Relaxed structures: La2O2S

A uniaxial stress strained La2O2S along [0001]. Positive strain is tensile. The atoms and the rest of the lattice relaxed, so that the only stress is the imposed one.

La2O2S (P-3m1), -2.4% uniaxial strain along [0001], relaxed in PBEsol (VASP):
{"group": "P-3m1", "cell": {"a": 4.045, "c": 6.707}, "sites": [["La", "2d", "1/3", "2/3", 0.2784], ["O", "2d", "1/3", "2/3", 0.6303], ["S", "1a", 0, 0, 0]]}

La2O2S (P-3m1), -1.2% uniaxial strain along [0001], relaxed in PBEsol (VASP):
{"group": "P-3m1", "cell": {"a": 4.03, "c": 6.789}, "sites": [["La", "2d", "1/3", "2/3", 0.2791], ["O", "2d", "1/3", "2/3", 0.6294], ["S", "1a", 0, 0, 0]]}

La2O2S (P-3m1), +1.2% uniaxial strain along [0001], relaxed in PBEsol (VASP):
{"group": "P-3m1", "cell": {"a": 4.002, "c": 6.954}, "sites": [["La", "2d", "1/3", "2/3", 0.2801], ["O", "2d", "1/3", "2/3", 0.6278], ["S", "1a", 0, 0, 0]]}

La2O2S (P-3m1), +2.4% uniaxial strain along [0001], relaxed in PBEsol (VASP):
{"group": "P-3m1", "cell": {"a": 3.989, "c": 7.036}, "sites": [["La", "2d", "1/3", "2/3", 0.2805], ["O", "2d", "1/3", "2/3", 0.6272], ["S", "1a", 0, 0, 0]]}

La2O2S (P-3m1), +2.4% uniaxial strain along [0001], other dimensions held, relaxed in PBEsol (VASP):
{"group": "P-3m1", "cell": {"a": 4.016, "c": 7.036}, "sites": [["La", "2d", "1/3", "2/3", 0.2811], ["O", "2d", "1/3", "2/3", 0.627], ["S", "1a", 0, 0, 0]]}
